Relaxed structures: Ga2Al2AsSb3

The amount of Pb in Ga2Al2AsSb3 was varied, by putting it in place of one Al atom (next to 1 As and 3 Sb) in cells of 32 and 16 atoms. In each cell the atoms and the lattice relaxed.

Ga2Al2AsSb3 (Pm), relaxed in r2SCAN (VASP):
{"group": "Pm", "cell": {"a": 7.01, "b": 4.254, "c": 7.363, "beta": 90.02}, "sites": [["Al", "1a", 0.0087, 0, 0.6497], ["Al", "1b", 0.0079, 0.5, 0.1815], ["As", "1a", 0.1228, 0, 0.3307], ["Ga", "1a", 0.4783, 0, 0.334], ["Ga", "1b", 0.5048, 0.5, 0.8347], ["Sb", "1a", 0.6273, 0, 0.662], ["Sb", "1b", 0.1274, 0.5, 0.8344], ["Sb", "1b", 0.6233, 0.5, 0.173]]}

Pb substituting for Al (next to 1 As and 3 Sb) in Ga2Al2AsSb3 (Pm), 12.5% Pb, relaxed in r2SCAN (VASP):
32
Lattice="-7.0227 0 -7.454 7.0418 0 -7.4723 -7.0322 -8.5451 0.0092" pbc="T T T"
Sb -2.619 -2.159 -13.652
As 0.847 0 -12.451
Ga -3.648 -4.269 -12.427
Al -6.964 -4.256 -10.075
Al 0.068 -4.289 -10.084
Al 0.055 0 -10.081
Sb -2.606 -4.286 -9.993
Sb -2.652 0 -10.007
Sb 4.214 0 -9.969
Ga -10.447 -6.392 -8.665
Sb -6.166 -6.388 -8.729
Ga -3.523 -6.371 -8.678
Ga -3.415 -2.153 -8.674
Sb 0.866 -2.157 -8.738
Ga 3.509 -2.174 -8.687
Sb -6.043 -2.322 -8.52
Al -6.961 -6.386 -6.16
Sb -2.629 -6.386 -6.188
Al 0.071 -2.159 -6.169
Sb -2.631 -2.134 -6.153
Sb -9.663 -6.411 -6.144
Al 0.061 -6.375 -6.039
Al -6.971 -2.17 -6.029
As 0.96 0 -5.287
As -6.157 -4.311 -4.956
Ga -3.658 -4.276 -4.964
As 0.875 -4.234 -4.965
Ga -3.696 0 -4.988
Ga 3.422 0 -5.045
Pb 0.104 0 -2.606
Sb -2.616 -4.259 -2.53
Sb -6.053 -6.223 -1.057

Pb substituting for Al (next to 1 As and 3 Sb) in Ga2Al2AsSb3 (Pm), 12.5% Pb, relaxed in PBEsol (VASP):
32
Lattice="-6.9925 0 -7.4364 7.0083 0 -7.4516 -7.0004 -8.5282 0.0076" pbc="T T T"
Sb -2.617 -2.153 -13.613
Ga -3.636 -4.262 -12.399
As 0.845 0 -12.425
Al 0.066 -4.282 -10.063
Al -6.934 -4.246 -10.055
Al 0.066 0 -10.055
Sb -2.601 -4.276 -9.972
Sb -2.636 0 -9.986
Sb 4.186 0 -9.943
Sb -6.14 -6.373 -8.704
Ga -3.504 -6.355 -8.653
Sb 0.861 -2.155 -8.711
Ga 3.496 -2.173 -8.66
Ga -3.39 -2.144 -8.655
Ga -10.39 -6.384 -8.647
Sb -6.013 -2.316 -8.501
Sb -2.625 -6.375 -6.169
Al 0.066 -2.159 -6.151
Sb -9.625 -6.397 -6.129
Al -6.934 -6.369 -6.144
Sb -2.624 -2.132 -6.137
Al 0.056 -6.368 -6.024
Al -6.944 -2.16 -6.016
As 0.943 0 -5.253
As -6.131 -4.298 -4.954
Ga -3.644 -4.267 -4.955
As 0.87 -4.231 -4.961
Ga -3.676 0 -4.981
Ga 3.4 0 -5.026
Pb 0.099 0 -2.589
Sb -2.609 -4.252 -2.528
Sb -6.021 -6.213 -1.057

Pb substituting for Al (next to 1 As and 3 Sb) in Ga2Al2AsSb3 (Pm), 25% Pb, relaxed in r2SCAN (VASP):
16
Lattice="-7.0671 4.304 0.0356 7.0671 4.304 -0.0356 0.0375 -4.304 -7.5378" pbc="T T T"
Sb 4.448 2.189 -6.252
Al 0.076 -2.163 -6.157
Sb -2.619 2.115 -6.216
Al 0.076 2.163 -6.157
As 1.006 0 -5.342
Ga 3.473 0 -5.12
Ga -3.694 0 -4.986
As 0.857 4.304 -5.015
Pb 0.161 0 -2.681
Sb -2.691 4.304 -2.558
Al 0.018 4.304 -2.635
Sb 4.3 4.304 -2.546
Ga 3.576 2.143 -1.235
Ga -3.492 2.161 -1.2
Sb 0.938 2.318 -1.118
Sb 0.938 6.29 -1.118

Pb substituting for Al (next to 1 As and 3 Sb) in Ga2Al2AsSb3 (Pm), 25% Pb, relaxed in PBEsol (VASP):
16
Lattice="-7.0201 4.3039 0.0268 7.0201 4.3039 -0.0268 0.0281 -4.3039 -7.5082" pbc="T T T"
Sb -2.625 2.118 -6.195
Sb 4.396 2.186 -6.222
Al 0.059 -2.167 -6.125
Al 0.059 2.167 -6.125
As 0.972 0 -5.302
Ga 3.433 0 -5.098
Ga -3.667 0 -4.972
As 0.848 4.304 -5.011
Al -0.016 4.304 -2.657
Pb 0.219 0 -2.631
Sb -2.71 4.304 -2.551
Sb 4.316 4.304 -2.543
Ga -3.458 2.145 -1.205
Ga 3.562 2.159 -1.232
Sb 0.931 2.364 -1.111
Sb 0.931 6.244 -1.111
